Computed properties of V4Ir (C2/m)

This crystal was derived from V4Rh (C2/m) by replacing Rh by Ir.

How was it computed?
Structure relaxed by r2SCAN in our DFT code. Also run on that structure: RPA@r2SCAN (VASP). Relaxed separately: the hybrid HSE06 (our DFT code) and PBEsol (our DFT code).

Computing times, on virtual CPUs of a shared AMD EPYC server
Method | k-points | One run
r2SCAN (our DFT code) | 10×10×14 | 86 s on 1 CPU
PBEsol (our DFT code) | 10×10×14 | 57 s on 1 CPU
r2SCAN+rVV10 (our DFT code) | 10×10×14 | 52 s on 1 CPU
HSE06 (our DFT code) | 8×8×11 | 44 s on 6 CPUs
RPA@r2SCAN (VASP) | n/a | not given
One run is the wall time to compute the 5-atom cell from scratch, at fixed geometry with those k-points, plus any analysis of its bands, orbitals and charges, which differs between methods. The RPA's time for a cell covers about twenty starts of its program, on the primitive cell and several k-meshes, which count as one run.

The RPA's numerical error is about 5 meV per atom in a crystal with a clear gap and 15 in one without, or at times three times that, so it doesn't resolve smaller differences. HSE06 tends to make a metal's bands too wide and its moments too large, so a GGA is often nearer to measurement. The density of states is a broadened average over interpolated bands, and can be 20% or more from the value at the Fermi level itself.

Where are the atoms?
{"space_group": "C2/m (No. 12)", "abc_angstrom": [12.034, 4.153, 2.685], "angles": [90, 97.53, 90], "sites": [["V", "4i", 0.7962, 0, 0.1968], ["V", "4i", 0.3995, 0, 0.5829], ["Ir", "2a", 0, 0, 0]]}

What does the calculation predict?
Formation energy (eV/atom): r2SCAN gives −0.366, HSE06 gives −0.431, PBEsol gives −0.320, RPA@r2SCAN gives −0.323
Volume per atom (Å³): r2SCAN gives 13.30, HSE06 gives 13.11, PBEsol gives 13.06
Bulk modulus (GPa): PBEsol gives 244
Density of states at E_F (states/eV per atom): r2SCAN gives 0.65, HSE06 gives 0.42, PBEsol gives 0.72
Shear modulus (GPa): PBEsol gives 103
Debye temperature from elasticity (K): PBEsol gives 452
Highest phonon at Γ (cm⁻¹): r2SCAN gives 318, HSE06 gives 333, PBEsol gives 313

It has no band gap in r2SCAN, and the states at the Fermi level are mainly V d. It has none in HSE06 either.

What is known of its stability?
At 0 K, r2SCAN finds no imaginary vibration at the zone centre.